Crystal record: TiRh6Au2 (Immm)

This crystal was built from TiRh8 (I4/mmm) by replacing 25% of the Rh by Au in an ordered pattern.

r2SCAN: meta-GGA DFT (VASP), gave the structure
PBEsol: plane-wave DFT (Quantum ESPRESSO), relaxed for itself
PET-OMat-S: machine-learned potential, relaxed for itself

Computing times, on virtual CPUs of a shared Intel Xeon server
Method | k-points | One run
r2SCAN (VASP) | 9×9×9 | not given
r2SCAN (GPAW) | 9×9×9 | 17 min on 8 CPUs
PBEsol (Quantum ESPRESSO) | 9×9×9 | not given
PET-OMat-S | n/a | under 1 s on 1 CPU
One run is the wall time to compute the 9-atom cell from scratch, at fixed geometry with those k-points, plus any analysis of its bands, orbitals and charges, which differs between methods.

The density of states is a broadened average over interpolated bands, and can be 20% or more from the value at the Fermi level itself.

data_TiRh6Au2
_symmetry_space_group_name_H-M 'Immm'
_symmetry_Int_Tables_number 71
_cell_length_a 3.853
_cell_length_b 8.271
_cell_length_c 8.284
_cell_angle_alpha 90
_cell_angle_beta 90
_cell_angle_gamma 90
loop_
_atom_site_label
_atom_site_fract_x
_atom_site_fract_y
_atom_site_fract_z
Ti1 0 0 0
Rh1 0 0.3381 0.3384
Au1 0 0 0.3326
Rh2 0 0.3179 0

Formation energy (eV/atom): r2SCAN gives −0.212, PBEsol gives −0.198, PET-OMat-S gives −0.178
Volume per atom (Å³): r2SCAN gives 14.67, PBEsol gives 14.34, PET-OMat-S gives 14.96
Bulk modulus (GPa): PET-OMat-S gives 201
Density of states within 0.4 eV of E_F (states/eV per atom): r2SCAN gives 1.06, PBEsol gives 1.13

It has no band gap in r2SCAN, and the states at the Fermi level are mainly Rh d.

At 0 K, PET-OMat-S finds no imaginary vibration in a supercell of 72 atoms.